Relaxed structures from a DFT study of Ga on Bi's site in Bi2Te3 (R-3m)

They can include metastable forms and reference structures, such as a clean host or a free molecule. Learned potentials proposed many of the starting structures, and made any amorphous part.

A periodic cell (Bi19GaTe30, charge -2), relaxed in r2SCAN+rVV10:
50
Lattice="-10.9873 3.8061 0 -2.1975 6.3435 -10.4599 -2.1975 -8.8809 -10.4599" pbc="T T T"
Bi -13.193 -0.027 -18.878
Bi -8.751 0.067 -18.866
Te -10.996 -1.303 -17.145
Te -6.607 -1.293 -17.13
Te -13.19 2.488 -17.144
Te -13.166 -2.478 -14.265
Te -8.766 -2.475 -14.263
Te -4.358 -2.479 -14.275
Te -10.912 1.332 -14.265
Te -6.561 1.315 -14.272
Te -8.801 5.1 -14.251
Te -13.17 5.119 -14.248
Bi -10.984 -3.775 -12.533
Bi -6.567 -3.789 -12.526
Bi -13.13 0.048 -12.533
Bi -8.712 0.012 -12.463
Bi -4.389 0.018 -12.521
Bi -6.602 3.842 -12.525
Bi -13.212 7.645 -12.534
Bi -11.051 3.767 -12.444
Te -8.784 -5.07 -10.472
Te -4.371 -5.037 -10.506
Te -10.979 -1.261 -10.479
Te -6.553 -1.29 -10.472
Te -8.795 2.542 -10.456
Te -4.404 2.533 -10.453
Te -11.005 6.345 -10.455
Te -6.603 6.342 -10.476
Te -2.255 -1.288 -10.442
Ga -4.394 -2.545 -8.452
Bi -2.191 -6.29 -8.381
Bi -8.729 -2.578 -8.401
Bi -11.05 1.229 -8.381
Bi -6.567 1.182 -8.369
Bi -2.276 1.184 -8.365
Bi -8.812 5.057 -8.411
Bi -4.402 5.064 -8.409
Te -6.517 -3.804 -6.738
Te -2.288 -3.817 -6.705
Te -8.822 -0.065 -6.653
Te -6.619 3.754 -6.677
Te -2.229 3.758 -6.667
Te -4.438 -0.102 -6.646
Te -11.036 3.738 -6.648
Te -2.187 -1.22 -3.808
Te -8.776 2.588 -3.813
Te -4.38 2.583 -3.804
Bi -6.609 1.25 -2.067
Bi -2.203 1.367 -1.993
Te -0.003 0.004 -0.016

A periodic cell (Bi19GaTe30), relaxed in r2SCAN+rVV10:
50
Lattice="-10.9873 3.8061 0 -2.1975 6.3435 -10.4599 -2.1975 -8.8809 -10.4599" pbc="T T T"
Bi -13.178 -0.014 -18.879
Bi -8.753 0.002 -18.871
Te -10.979 -1.291 -17.149
Te -6.599 -1.318 -17.107
Te -13.19 2.52 -17.142
Te -8.835 2.466 -17.063
Te -13.127 -2.499 -14.27
Te -8.735 -2.491 -14.259
Te -4.357 -2.466 -14.291
Te -11.005 1.324 -14.274
Te -6.57 1.343 -14.258
Te -13.14 5.16 -14.248
Bi -10.958 -3.785 -12.509
Bi -6.569 -3.73 -12.518
Bi -8.755 0.013 -12.476
Bi -4.375 0.029 -12.515
Bi -13.156 0.053 -12.543
Bi -11.018 3.814 -12.496
Bi -6.618 3.845 -12.52
Bi -13.14 7.644 -12.489
Te -6.612 -1.242 -10.55
Te -8.755 -5.064 -10.462
Te -13.175 -5.027 -10.453
Te -10.979 -1.253 -10.455
Te -8.787 2.548 -10.461
Te -13.144 2.576 -10.533
Te -4.385 2.553 -10.477
Te -10.949 6.366 -10.466
Te -6.551 6.385 -10.463
Te -4.384 -4.503 -10.07
Bi -6.611 1.199 -8.472
Bi -2.18 1.191 -8.504
Bi -2.206 -6.337 -8.392
Bi -8.772 -2.553 -8.446
Bi -11.024 1.269 -8.425
Bi -4.374 5.043 -8.403
Bi -8.744 5.074 -8.401
Ga -4.426 -2.927 -7.833
Te -4.404 -0.374 -6.936
Te -8.815 -0.031 -6.691
Te -6.578 3.726 -6.67
Te -2.2 3.722 -6.694
Te -10.984 3.785 -6.691
Te -2.22 -3.842 -6.591
Te -4.336 2.581 -3.851
Te -6.555 -1.189 -3.812
Te -2.163 -1.169 -3.789
Te -8.744 2.597 -3.806
Bi -6.543 1.297 -2.091
Bi -2.171 1.28 -2.117

A periodic cell (Bi19GaTe30, charge -1, atomic moments summing to 0.6 μB), relaxed in r2SCAN+rVV10:
50
Lattice="-10.9873 3.8061 0 -2.1975 6.3435 -10.4599 -2.1975 -8.8809 -10.4599" pbc="T T T"
Bi -13.196 -0.02 -18.865
Bi -8.758 0.042 -18.872
Te -10.993 -1.289 -17.133
Te -6.614 -1.302 -17.124
Te -13.198 2.499 -17.14
Te -13.174 -2.486 -14.26
Te -8.768 -2.484 -14.26
Te -4.367 -2.484 -14.278
Te -6.571 1.324 -14.252
Te -10.937 1.317 -14.24
Te -13.187 5.124 -14.238
Te -8.819 5.1 -14.233
Bi -10.987 -3.782 -12.525
Bi -6.577 -3.773 -12.514
Bi -13.154 0.03 -12.529
Bi -8.738 0.009 -12.477
Bi -4.405 0.01 -12.512
Bi -11.049 3.787 -12.456
Bi -6.607 3.847 -12.509
Bi -13.208 7.642 -12.515
Te -2.208 -8.874 -10.461
Te -8.795 -5.07 -10.467
Te -10.987 -1.264 -10.474
Te -6.539 -1.311 -10.455
Te -4.415 2.53 -10.454
Te -6.603 6.349 -10.457
Te -4.389 -4.96 -10.436
Te -2.278 -1.299 -10.418
Te -8.799 2.544 -10.448
Te -11.004 6.343 -10.441
Bi -2.203 -6.323 -8.408
Bi -8.744 -2.559 -8.411
Ga -4.376 -2.583 -8.387
Bi -11.045 1.249 -8.405
Bi -6.606 1.199 -8.397
Bi -2.243 1.196 -8.399
Bi -8.804 5.062 -8.396
Bi -4.406 5.056 -8.401
Te -6.479 -3.773 -6.79
Te -2.333 -3.788 -6.769
Te -4.44 -0.212 -6.764
Te -8.84 -0.059 -6.655
Te -6.616 3.74 -6.664
Te -2.235 3.741 -6.665
Te -11.027 3.753 -6.653
Te -2.186 -1.194 -3.774
Te -8.782 2.58 -3.805
Te -4.379 2.571 -3.801
Bi -6.605 1.273 -2.06
Bi -2.2 1.358 -2.002

A periodic cell (Bi37GaTe57), relaxed in r2SCAN+rVV10:
95
Lattice="-4.3949 10.1496 -10.4599 -15.3822 3.8061 0 -4.3949 12.687 10.4599" pbc="T T T"
Bi -17.587 12.672 -8.446
Bi -13.199 12.68 -8.446
Bi -8.805 12.67 -8.444
Te -4.395 7.597 -6.757
Te -15.383 11.395 -6.76
Te -17.59 15.22 -6.753
Te -10.997 11.403 -6.747
Te -6.595 11.405 -6.748
Te -13.199 15.217 -6.743
Te -8.797 15.205 -6.73
Te -11.034 13.985 -3.762
Te -6.611 13.98 -3.758
Te -17.588 17.778 -3.755
Te -13.189 17.797 -3.785
Te -10.987 6.358 -3.737
Te -6.591 6.373 -3.727
Te -17.585 10.16 -3.744
Te -13.182 10.156 -3.741
Te -8.787 10.152 -3.733
Te -4.404 10.157 -3.746
Te -15.407 13.961 -3.743
Te -8.799 17.781 -3.737
Bi -4.387 5.072 -2.069
Bi -13.165 12.708 -2.058
Bi -19.784 16.509 -2.065
Bi -11.016 16.512 -2.087
Bi -6.597 16.504 -2.053
Bi -17.574 20.306 -2.055
Bi -13.162 20.3 -2.071
Bi -13.169 5.094 -2.032
Bi -8.774 5.093 -2.04
Bi -15.371 8.898 -2.042
Bi -10.98 8.889 -2.033
Bi -6.599 8.94 -2.021
Bi -17.564 12.712 -2.041
Bi -8.755 12.692 -2.021
Bi -15.437 16.48 -2.005
Bi -8.784 20.317 -2.035
Te -6.642 11.446 -0.088
Te -17.571 15.231 -0.079
Te -0.008 0.01 -0.009
Te -10.986 3.813 -0.011
Te -6.588 3.838 0.003
Te -2.214 3.851 0.007
Te -13.194 7.621 -0.013
Te -8.789 7.614 -0.007
Te -15.4 11.411 -0.016
Te -10.984 11.417 -0.007
Te -13.198 15.218 -0.012
Te -8.813 15.229 -0.027
Te -19.785 19.03 -0.039
Te -15.387 19.034 -0.021
Te -10.987 19.027 -0.013
Te -21.983 22.838 -0.019
Te -17.579 22.837 -0.016
Te -13.196 22.838 -0.002
Te -4.412 8.13 0.35
Bi -6.637 13.883 1.929
Bi -17.587 17.688 1.926
Bi -15.403 6.348 2.018
Bi -11.001 6.341 2.017
Bi -6.595 6.341 2.037
Bi -17.614 10.16 2.031
Bi -13.208 10.152 2.008
Bi -8.784 10.151 1.984
Bi -15.429 13.96 1.975
Bi -11.027 13.95 2.007
Bi -8.798 17.736 2.013
Bi -13.2 17.75 2.003
Bi -19.798 21.528 2.011
Bi -15.412 21.544 2.026
Bi -11.008 21.549 2.011
Ga -4.41 9.745 2.541
Te -19.798 16.096 3.383
Te -15.39 8.885 3.712
Te -10.98 8.897 3.689
Te -13.218 12.693 3.697
Te -8.798 12.688 3.691
Te -6.58 16.429 3.686
Te -15.397 16.481 3.688
Te -11 16.488 3.71
Te -17.605 20.234 3.688
Te -13.192 20.279 3.714
Te -6.598 8.856 3.791
Te -17.587 12.674 3.761
Te -15.385 11.436 6.726
Te -10.982 11.458 6.72
Te -6.587 11.492 6.728
Te -17.586 15.249 6.732
Te -13.185 15.238 6.731
Te -19.782 19.029 6.725
Te -8.793 15.295 6.757
Bi -15.383 13.974 8.423
Bi -11.005 13.96 8.456
Bi -6.562 13.982 8.466

A periodic cell (Bi37GaTe57, charge -2), relaxed in r2SCAN+rVV10:
95
Lattice="-4.3949 10.1496 -10.4599 -15.3822 3.8061 0 -4.3949 12.687 10.4599" pbc="T T T"
Te -4.395 10.148 -10.446
Bi -17.585 12.686 -8.415
Bi -13.18 12.709 -8.404
Bi -8.79 12.702 -8.42
Te -4.398 7.604 -6.696
Te -15.381 11.426 -6.692
Te -10.985 11.431 -6.696
Te -6.596 11.428 -6.697
Te -17.576 15.232 -6.702
Te -13.171 15.247 -6.694
Te -8.787 15.25 -6.687
Te -10.982 6.34 -3.751
Te -13.178 10.152 -3.755
Te -4.381 10.155 -3.758
Te -8.788 17.761 -3.751
Te -6.58 6.338 -3.747
Te -17.573 10.15 -3.746
Te -8.782 10.158 -3.749
Te -10.967 13.949 -3.74
Te -15.371 13.97 -3.746
Te -6.588 13.957 -3.744
Te -17.566 17.765 -3.742
Te -13.189 17.75 -3.737
Bi -13.187 5.075 -2.036
Bi -8.771 5.08 -2.034
Bi -15.378 8.877 -2.039
Bi -10.97 8.893 -2.036
Bi -6.563 8.895 -2.025
Bi -17.558 12.703 -2.024
Bi -13.148 12.696 -2.036
Bi -8.709 12.652 -1.95
Bi -19.758 16.489 -2.019
Bi -15.426 16.462 -1.963
Bi -11.004 16.465 -2.034
Bi -6.601 16.489 -2.036
Bi -17.579 20.303 -2.031
Bi -13.198 20.26 -2.032
Bi -8.809 20.294 -2.037
Bi -4.381 5.168 -1.949
Te -10.987 3.804 0.006
Te -6.592 3.809 0.004
Te -2.192 3.81 0.007
Te -13.182 7.61 0.003
Te -8.782 7.612 -0.003
Te -4.387 7.661 -0.004
Te -15.378 11.418 0.005
Te -10.981 11.412 0
Te -6.549 11.393 -0.004
Te -17.606 15.205 0
Te -13.18 15.22 0.013
Te -8.785 15.221 0.014
Te -19.778 19.026 0.017
Te -15.382 19.034 0.021
Te -10.983 19.027 0.023
Te -21.976 22.833 0.015
Te -17.579 22.838 0.023
Te -13.184 22.838 0.021
Bi -15.385 6.359 2.048
Ga -4.397 10.148 2.001
Bi -10.989 13.933 2.048
Bi -13.212 17.74 2.044
Bi -10.996 21.557 2.045
Bi -10.967 6.352 2.053
Bi -6.555 6.435 2.08
Bi -13.169 10.145 2.054
Bi -8.698 10.128 2.082
Bi -17.594 10.233 2.078
Bi -15.471 13.92 2.078
Bi -6.541 13.887 2.086
Bi -17.652 17.686 2.085
Bi -8.788 17.733 2.053
Bi -19.78 21.561 2.055
Bi -15.402 21.554 2.054
Te -6.516 8.925 3.74
Te -17.653 12.727 3.743
Te -19.782 16.398 3.745
Te -15.381 8.894 3.762
Te -10.97 8.881 3.764
Te -13.19 12.679 3.762
Te -8.777 12.67 3.777
Te -15.402 16.473 3.775
Te -10.993 16.475 3.766
Te -6.591 16.475 3.769
Te -17.591 20.286 3.768
Te -13.192 20.29 3.769
Te -15.383 11.417 6.706
Te -10.983 11.412 6.721
Te -6.593 11.41 6.716
Te -17.578 15.217 6.712
Te -13.178 15.215 6.715
Te -8.786 15.236 6.724
Te -19.775 19.021 6.7
Bi -15.38 13.95 8.43
Bi -10.957 13.981 8.436
Bi -6.609 13.974 8.425

A periodic cell (Bi37GaTe57), relaxed in r2SCAN+rVV10:
95
Lattice="-4.3949 10.1496 -10.4599 -15.3822 3.8061 0 -4.3949 12.687 10.4599" pbc="T T T"
Bi -17.579 12.677 -8.423
Bi -13.194 12.689 -8.425
Bi -8.8 12.679 -8.425
Te -4.4 7.605 -6.714
Te -15.388 11.404 -6.714
Te -11.002 11.414 -6.706
Te -6.6 11.417 -6.71
Te -17.59 15.233 -6.713
Te -13.21 15.233 -6.705
Te -8.806 15.222 -6.692
Te -10.985 6.344 -3.775
Te -6.591 6.359 -3.762
Te -13.179 10.143 -3.785
Te -8.785 10.146 -3.768
Te -4.402 10.147 -3.783
Te -17.582 10.153 -3.775
Te -15.409 13.948 -3.774
Te -11.028 13.972 -3.8
Te -6.606 13.965 -3.794
Te -17.581 17.772 -3.793
Te -13.184 17.799 -3.794
Te -8.793 17.767 -3.776
Bi -8.786 5.085 -2.051
Bi -4.394 5.071 -2.074
Bi -15.375 8.885 -2.063
Bi -17.572 12.711 -2.054
Bi -13.175 12.699 -2.081
Bi -19.789 16.503 -2.082
Bi -11.024 16.503 -2.111
Bi -6.601 16.496 -2.067
Bi -17.58 20.303 -2.072
Bi -13.172 20.301 -2.081
Bi -13.178 5.084 -2.049
Bi -10.988 8.879 -2.05
Bi -6.607 8.924 -2.042
Bi -8.753 12.68 -2.02
Bi -15.443 16.478 -2.019
Bi -8.787 20.307 -2.048
Te -6.63 11.446 -0.085
Te -17.562 15.241 -0.091
Te -10.989 3.811 -0.006
Te -6.592 3.844 0.008
Te -2.212 3.844 0.007
Te -13.197 7.621 -0.014
Te -8.791 7.619 -0.008
Te -15.399 11.408 -0.018
Te -10.989 11.419 -0.007
Te -13.201 15.22 -0.015
Te -8.807 15.231 -0.021
Te -19.778 19.035 -0.04
Te -15.388 19.035 -0.021
Te -10.989 19.03 -0.012
Te -21.983 22.839 -0.017
Te -17.581 22.84 -0.015
Te -13.2 22.841 0.009
Te -4.408 8.084 0.331
Bi -6.627 13.894 1.934
Bi -17.578 17.69 1.935
Bi -15.396 6.353 2.038
Bi -10.994 6.352 2.032
Bi -17.599 10.158 2.048
Bi -13.198 10.156 2.027
Bi -8.776 10.164 1.996
Bi -15.422 13.969 1.981
Bi -11.017 13.96 2.023
Bi -8.792 17.747 2.028
Bi -13.19 17.762 2.019
Bi -19.792 21.532 2.032
Bi -15.409 21.55 2.045
Bi -10.999 21.554 2.027
Bi -6.596 6.351 2.062
Ga -4.411 9.751 2.52
Te -19.789 16.108 3.408
Te -10.975 8.909 3.734
Te -13.224 12.706 3.731
Te -8.796 12.703 3.725
Te -6.586 16.44 3.723
Te -15.398 16.492 3.72
Te -10.998 16.499 3.747
Te -17.613 20.234 3.727
Te -15.39 8.893 3.757
Te -6.593 8.884 3.788
Te -17.6 12.686 3.778
Te -13.196 20.295 3.752
Te -15.386 11.428 6.683
Te -10.979 11.456 6.684
Te -6.586 11.465 6.7
Te -17.584 15.239 6.691
Te -13.185 15.231 6.698
Te -8.79 15.286 6.73
Te -19.783 19.004 6.689
Bi -15.392 13.967 8.407
Bi -11.011 13.958 8.448
Bi -6.572 13.964 8.454
Te -4.401 12.694 10.452

A periodic cell (Bi37GaTe57, charge -1, atomic moments summing to 0.6 μB), relaxed in r2SCAN+rVV10:
95
Lattice="-4.3949 10.1496 -10.4599 -15.3822 3.8061 0 -4.3949 12.687 10.4599" pbc="T T T"
Te -19.777 13.961 -10.453
Bi -17.583 12.688 -8.421
Bi -13.184 12.703 -8.413
Bi -8.79 12.691 -8.423
Te -4.396 7.607 -6.705
Te -15.382 11.421 -6.7
Te -10.988 11.424 -6.703
Te -6.594 11.426 -6.703
Te -17.574 15.234 -6.705
Te -8.785 15.242 -6.703
Te -13.164 15.252 -6.706
Te -10.982 6.342 -3.762
Te -6.578 6.344 -3.753
Te -13.176 10.149 -3.769
Te -17.576 10.151 -3.758
Te -8.778 10.157 -3.757
Te -4.382 10.153 -3.772
Te -15.371 13.966 -3.76
Te -6.589 13.957 -3.754
Te -17.569 17.767 -3.757
Te -13.186 17.758 -3.751
Te -8.79 17.765 -3.757
Te -10.957 13.947 -3.747
Bi -15.373 8.88 -2.053
Bi -13.155 12.695 -2.051
Bi -10.995 16.48 -2.051
Bi -13.183 5.077 -2.043
Bi -8.776 5.082 -2.043
Bi -4.383 5.159 -1.968
Bi -10.973 8.888 -2.045
Bi -6.571 8.895 -2.039
Bi -17.563 12.697 -2.044
Bi -8.718 12.656 -1.972
Bi -19.766 16.494 -2.042
Bi -15.427 16.466 -1.987
Bi -6.599 16.497 -2.043
Bi -17.579 20.309 -2.047
Bi -13.189 20.28 -2.047
Bi -8.799 20.303 -2.04
Te -10.984 3.808 0.001
Te -6.591 3.815 0
Te -2.193 3.814 0.003
Te -13.182 7.614 -0.005
Te -8.78 7.616 -0.012
Te -4.387 7.708 0.023
Te -15.375 11.414 -0.013
Te -10.979 11.416 -0.003
Te -6.525 11.385 0.008
Te -17.631 15.191 0.007
Te -13.184 15.221 -0.001
Te -8.789 15.219 0.006
Te -19.779 19.031 -0.003
Te -15.389 19.034 0.001
Te -10.986 19.03 0.009
Te -21.976 22.837 0.004
Te -17.579 22.84 0.009
Te -13.189 22.839 0.01
Bi -15.384 6.358 2.045
Bi -10.971 6.353 2.043
Bi -6.556 6.396 2.039
Bi -13.177 10.149 2.044
Bi -17.599 10.197 2.032
Bi -8.73 10.151 2.037
Bi -15.438 13.949 2.03
Bi -10.997 13.942 2.044
Bi -6.573 13.902 2.033
Bi -17.617 17.706 2.031
Bi -8.787 17.74 2.045
Bi -13.199 17.753 2.037
Bi -19.781 21.557 2.044
Bi -15.401 21.556 2.046
Bi -10.994 21.561 2.037
Ga -4.385 10.128 2.11
Te -19.779 16.331 3.646
Te -6.463 8.956 3.659
Te -17.7 12.76 3.66
Te -15.391 8.905 3.754
Te -10.962 8.891 3.751
Te -13.207 12.687 3.753
Te -8.785 12.681 3.76
Te -15.396 16.483 3.753
Te -10.995 16.485 3.759
Te -6.587 16.465 3.756
Te -17.595 20.273 3.755
Te -13.192 20.295 3.761
Te -15.394 11.428 6.694
Te -10.984 11.423 6.704
Te -6.595 11.421 6.707
Te -17.579 15.222 6.705
Te -13.18 15.222 6.705
Te -8.788 15.257 6.728
Te -19.777 19.011 6.691
Bi -15.38 13.959 8.422
Bi -10.968 13.976 8.425
Bi -6.603 13.971 8.42

A periodic cell (Bi19GaTe30), relaxed in r2SCAN+rVV10:
50
Lattice="-10.9873 3.8061 0 -2.1975 6.3435 -10.4599 -2.1975 -8.8809 -10.4599" pbc="T T T"
Bi -8.735 0.012 -18.998
Bi -13.179 0.016 -18.877
Te -6.627 -1.287 -17.174
Te -10.971 -1.233 -17.15
Te -13.182 2.55 -17.197
Te -13.193 -2.49 -14.307
Te -8.793 -2.49 -14.305
Te -4.403 -2.474 -14.31
Te -11.011 1.33 -14.26
Te -6.593 1.297 -14.274
Te -13.183 5.103 -14.252
Te -8.838 5.062 -14.236
Bi -10.993 -3.782 -12.553
Bi -13.212 -0.002 -12.597
Bi -13.218 7.623 -12.551
Bi -6.6 -3.776 -12.549
Bi -8.775 -0.014 -12.504
Bi -4.447 0.01 -12.518
Bi -11 3.819 -12.525
Bi -6.577 3.81 -12.531
Te -4.421 -5.083 -10.55
Te -6.621 -1.257 -10.562
Te -8.808 -5.064 -10.518
Te -11.018 -1.257 -10.507
Te -4.404 2.527 -10.47
Te -6.62 6.33 -10.471
Te -8.806 2.546 -10.442
Te -11.03 6.322 -10.436
Te -2.542 -1.439 -10.163
Bi -2.214 -6.364 -8.5
Bi -8.737 -2.488 -8.515
Bi -6.608 1.247 -8.444
Bi -11.005 1.271 -8.418
Bi -2.198 1.264 -8.38
Bi -8.803 5.088 -8.401
Bi -4.399 5.067 -8.42
Ga -4.044 -2.356 -7.975
Te -6.276 -3.636 -7.05
Te -2.221 -3.84 -6.703
Te -8.811 -0.05 -6.686
Te -6.612 3.742 -6.686
Te -2.215 3.802 -6.667
Te -4.421 -0.067 -6.639
Te -11.008 3.766 -6.648
Te -2.203 -1.252 -3.825
Te -4.416 2.539 -3.829
Te -8.788 2.566 -3.822
Bi -6.609 1.294 -2.06
Bi -2.21 1.348 -2.034
Te -0.011 0.008 -0.022

A periodic cell (Bi19GaTe30), relaxed in r2SCAN+rVV10:
50
Lattice="-10.9873 3.8061 0 -2.1975 6.3435 -10.4599 -2.1975 -8.8809 -10.4599" pbc="T T T"
Bi -13.181 0.001 -18.851
Bi -8.742 -0.001 -18.944
Te -13.176 2.533 -17.157
Te -10.975 -1.252 -17.116
Te -6.617 -1.302 -17.137
Te -13.187 -2.504 -14.276
Te -8.782 -2.496 -14.272
Te -4.388 -2.485 -14.29
Te -10.996 1.321 -14.239
Te -6.59 1.306 -14.247
Te -13.188 5.113 -14.239
Te -8.844 5.059 -14.215
Bi -13.2 -0.004 -12.565
Bi -10.987 -3.786 -12.522
Bi -6.591 -3.776 -12.517
Bi -8.771 -0.008 -12.486
Bi -4.435 0.005 -12.498
Bi -11.024 3.808 -12.489
Bi -6.59 3.814 -12.5
Bi -13.211 7.624 -12.516
Te -8.8 -5.074 -10.486
Te -4.411 -5.02 -10.464
Te -11.006 -1.264 -10.479
Te -6.603 -1.274 -10.525
Te -4.408 2.522 -10.451
Te -2.205 6.343 -10.455
Te -8.81 2.542 -10.426
Te -11.02 6.32 -10.413
Te -6.614 6.329 -10.441
Te -2.449 -1.399 -10.232
Bi -2.204 -6.37 -8.463
Bi -8.744 -2.508 -8.475
Bi -6.616 1.235 -8.424
Bi -2.206 1.239 -8.374
Bi -11.008 1.264 -8.401
Bi -8.797 5.079 -8.372
Bi -4.395 5.056 -8.39
Ga -4.121 -2.466 -8.095
Te -6.327 -3.679 -6.971
Te -2.249 -3.832 -6.716
Te -4.431 -0.166 -6.702
Te -8.818 -0.054 -6.663
Te -6.606 3.732 -6.654
Te -11.012 3.76 -6.63
Te -2.217 3.776 -6.644
Te -2.205 -1.234 -3.783
Te -4.396 2.531 -3.807
Te -8.783 2.562 -3.794
Bi -6.601 1.287 -2.039
Bi -2.202 1.339 -2.009

A periodic cell (Bi19GaTe30), relaxed in HSE06:
50
Lattice="-10.9873 3.8061 0 -2.1975 6.3435 -10.4599 -2.1975 -8.8809 -10.4599" pbc="T T T"
Bi -13.182 -0.019 -18.884
Bi -8.752 -0.001 -18.87
Te -10.983 -1.296 -17.185
Te -13.188 2.513 -17.17
Te -6.595 -1.322 -17.13
Te -8.834 2.462 -17.087
Te -4.361 -2.461 -14.259
Te -13.14 -2.496 -14.238
Te -8.734 -2.488 -14.223
Te -11.001 1.332 -14.246
Te -6.572 1.356 -14.235
Te -13.145 5.163 -14.214
Bi -10.963 -3.782 -12.506
Bi -6.576 -3.715 -12.512
Bi -8.747 0.017 -12.469
Bi -4.381 0.035 -12.511
Bi -13.148 0.065 -12.544
Bi -11.025 3.814 -12.49
Bi -6.617 3.848 -12.515
Bi -13.137 7.643 -12.481
Te -6.619 -1.241 -10.553
Te -8.758 -5.065 -10.461
Te -13.176 -5.031 -10.454
Te -10.975 -1.254 -10.456
Te -8.785 2.547 -10.464
Te -13.135 2.585 -10.538
Te -4.382 2.55 -10.475
Te -10.95 6.363 -10.468
Te -6.556 6.385 -10.459
Te -4.385 -4.5 -10.068
Bi -6.618 1.196 -8.485
Bi -2.174 1.191 -8.513
Bi -2.203 -6.344 -8.395
Bi -8.773 -2.556 -8.448
Bi -11.018 1.269 -8.431
Bi -4.369 5.038 -8.405
Bi -8.747 5.068 -8.406
Ga -4.426 -2.931 -7.842
Te -4.407 -0.367 -6.986
Te -8.812 -0.033 -6.722
Te -6.578 3.723 -6.71
Te -2.198 3.719 -6.718
Te -10.986 3.786 -6.725
Te -2.216 -3.849 -6.619
Te -6.555 -1.2 -3.777
Te -2.15 -1.177 -3.751
Te -8.747 2.598 -3.773
Te -4.33 2.601 -3.804
Bi -6.542 1.295 -2.092
Bi -2.176 1.262 -2.121

A periodic cell (Bi19GaTe30, charge -1, net moment 1 μB), relaxed in HSE06:
50
Lattice="-10.9873 3.8061 0 -2.1975 6.3435 -10.4599 -2.1975 -8.8809 -10.4599" pbc="T T T"
Bi -13.193 -0.019 -18.872
Bi -8.76 0.038 -18.884
Te -10.994 -1.286 -17.16
Te -6.61 -1.296 -17.158
Te -13.196 2.508 -17.166
Te -13.172 -2.495 -14.231
Te -8.77 -2.487 -14.229
Te -4.375 -2.486 -14.245
Te -10.948 1.318 -14.214
Te -6.579 1.317 -14.226
Te -13.185 5.119 -14.216
Te -8.811 5.101 -14.208
Bi -10.985 -3.782 -12.514
Bi -6.579 -3.775 -12.504
Bi -13.158 0.027 -12.522
Bi -8.742 0.008 -12.466
Bi -4.405 0.017 -12.504
Bi -6.611 3.844 -12.501
Bi -13.212 7.64 -12.506
Bi -11.048 3.789 -12.447
Te -8.795 -5.072 -10.468
Te -10.99 -1.266 -10.476
Te -6.545 -1.305 -10.459
Te -8.8 2.546 -10.451
Te -4.413 2.534 -10.454
Te -6.602 6.345 -10.461
Te -4.394 -4.971 -10.437
Te -2.27 -1.294 -10.424
Te -10.999 6.345 -10.443
Bi -2.201 -6.323 -8.418
Bi -8.744 -2.56 -8.423
Ga -4.377 -2.587 -8.375
Bi -11.045 1.247 -8.418
Bi -6.598 1.2 -8.407
Bi -2.243 1.199 -8.413
Bi -8.801 5.063 -8.405
Bi -4.404 5.052 -8.408
Te -6.491 -3.78 -6.809
Te -2.321 -3.79 -6.789
Te -4.433 -0.196 -6.788
Te -8.83 -0.053 -6.692
Te -6.614 3.746 -6.689
Te -11.024 3.756 -6.687
Te -2.231 3.752 -6.693
Te -8.785 2.576 -3.771
Te -4.382 2.567 -3.773
Te -2.193 -1.201 -3.743
Bi -6.605 1.272 -2.05
Bi -2.203 1.358 -1.993
Te -0.01 0.004 -0.003

A periodic cell (Bi19GaTe30, charge -2), relaxed in HSE06:
50
Lattice="-10.9873 3.8061 0 -2.1975 6.3435 -10.4599 -2.1975 -8.8809 -10.4599" pbc="T T T"
Bi -13.192 -0.025 -18.889
Bi -8.751 0.074 -18.873
Te -11.001 -1.3 -17.176
Te -6.605 -1.288 -17.164
Te -13.187 2.496 -17.173
Te -13.166 -2.485 -14.235
Te -8.771 -2.482 -14.234
Te -4.365 -2.485 -14.243
Te -10.929 1.329 -14.239
Te -6.567 1.31 -14.241
Te -13.168 5.112 -14.222
Te -8.792 5.104 -14.228
Bi -10.985 -3.775 -12.522
Bi -6.571 -3.787 -12.513
Bi -13.131 0.046 -12.522
Bi -8.716 0.012 -12.451
Bi -4.388 0.02 -12.514
Bi -6.606 3.844 -12.516
Bi -13.217 7.643 -12.525
Bi -11.049 3.767 -12.434
Te -8.787 -5.07 -10.473
Te -4.377 -5.049 -10.51
Te -10.981 -1.263 -10.48
Te -6.562 -1.28 -10.478
Te -2.242 -1.284 -10.453
Te -8.796 2.541 -10.458
Te -4.403 2.536 -10.455
Te -10.998 6.346 -10.457
Te -6.601 6.341 -10.478
Ga -4.392 -2.549 -8.457
Bi -2.188 -6.286 -8.388
Bi -8.722 -2.581 -8.409
Bi -11.053 1.224 -8.39
Bi -6.561 1.182 -8.378
Bi -2.276 1.182 -8.38
Bi -8.809 5.056 -8.421
Bi -4.4 5.061 -8.42
Te -6.536 -3.813 -6.748
Te -2.263 -3.828 -6.718
Te -8.813 -0.06 -6.688
Te -4.431 -0.07 -6.672
Te -11.031 3.745 -6.684
Te -6.614 3.762 -6.703
Te -2.228 3.766 -6.7
Te -2.189 -1.235 -3.779
Te -8.78 2.582 -3.781
Te -4.383 2.583 -3.768
Bi -6.612 1.249 -2.056
Bi -2.205 1.37 -1.98
Te -0.004 0.001 -0.018
